Relaxed structures: MgIr2Si

Films of MgIr2Si with (110) faces were cut to different thicknesses. Each has the bulk's composition, and bare surfaces. Indices refer to the conventional cell of the ordered crystal (Fm-3m). The in-plane lattice was held at the bulk's, and all atoms relaxed.

The (110) surface of MgIr2Si (Fm-3m), 4.2 Å film, relaxed in r2SCAN (VASP):
8
Lattice="4.2291 0 0 0 5.9809 0 0 0 15.1121" pbc="T T F"
Mg 2.115 0 5.986
Ir 0 1.655 6.639
Ir 0 4.326 6.639
Si 2.115 2.99 6.67
Si 0 0 8.442
Ir 2.115 1.336 8.473
Ir 2.115 4.645 8.473
Mg 0 2.99 9.126

The (110) surface of MgIr2Si (Fm-3m), 4.2 Å film, relaxed in PBEsol (VASP):
8
Lattice="4.2241 0 0 0 5.9739 0 0 0 15.1121" pbc="T T F"
Mg 2.112 0 5.966
Ir 0 1.655 6.648
Ir 0 4.318 6.648
Si 2.112 2.987 6.663
Si 0 0 8.449
Ir 2.112 1.331 8.465
Ir 2.112 4.642 8.465
Mg 0 2.987 9.146

The (110) surface of MgIr2Si (Fm-3m), 6.3 Å film, relaxed in r2SCAN (VASP):
12
Lattice="4.2291 0 0 0 5.9809 0 0 0 17.2241" pbc="T T F"
Mg 2.115 0 5.941
Ir 0 1.541 6.611
Si 2.115 2.99 6.645
Ir 0 4.44 6.611
Si 0 0 8.612
Ir 2.115 1.407 8.612
Mg 0 2.99 8.612
Ir 2.115 4.574 8.612
Ir 0 1.541 10.613
Si 2.115 2.99 10.579
Ir 0 4.44 10.613
Mg 2.115 0 11.283

The (110) surface of MgIr2Si (Fm-3m), 6.3 Å film, relaxed in PBEsol (VASP):
12
Lattice="4.2241 0 0 0 5.9739 0 0 0 17.2241" pbc="T T F"
Mg 2.112 0 5.925
Ir 0 1.534 6.615
Ir 0 4.44 6.615
Si 2.112 2.987 6.654
Si 0 0 8.612
Ir 2.112 1.399 8.612
Mg 0 2.987 8.612
Ir 2.112 4.574 8.612
Ir 0 1.534 10.609
Si 2.112 2.987 10.57
Ir 0 4.44 10.609
Mg 2.112 0 11.299

The (110) surface of MgIr2Si (Fm-3m), 8.4 Å film, relaxed in r2SCAN (VASP):
16
Lattice="4.2291 0 0 0 5.9809 0 0 0 19.3362" pbc="T T F"
Mg 2.115 0 5.951
Ir 0 1.553 6.617
Si 2.115 2.99 6.574
Ir 0 4.427 6.617
Si 0 0 8.535
Ir 2.115 1.47 8.612
Ir 2.115 4.511 8.612
Mg 0 2.99 8.668
Mg 2.115 0 10.668
Ir 0 1.521 10.724
Ir 0 4.46 10.724
Si 2.115 2.99 10.801
Ir 2.115 1.437 12.72
Ir 2.115 4.544 12.72
Si 0 0 12.762
Mg 0 2.99 13.385

The (110) surface of MgIr2Si (Fm-3m), 8.4 Å film, relaxed in PBEsol (VASP):
16
Lattice="4.2241 0 0 0 5.9739 0 0 0 19.3362" pbc="T T F"
Mg 2.112 0 5.942
Ir 0 1.55 6.624
Si 2.112 2.987 6.577
Ir 0 4.424 6.624
Si 0 0 8.55
Ir 2.112 1.465 8.606
Ir 2.112 4.509 8.606
Mg 0 2.987 8.674
Mg 2.112 0 10.663
Ir 0 1.522 10.73
Ir 0 4.452 10.73
Si 2.112 2.987 10.786
Ir 2.112 1.437 12.713
Ir 2.112 4.537 12.713
Si 0 0 12.759
Mg 0 2.987 13.394
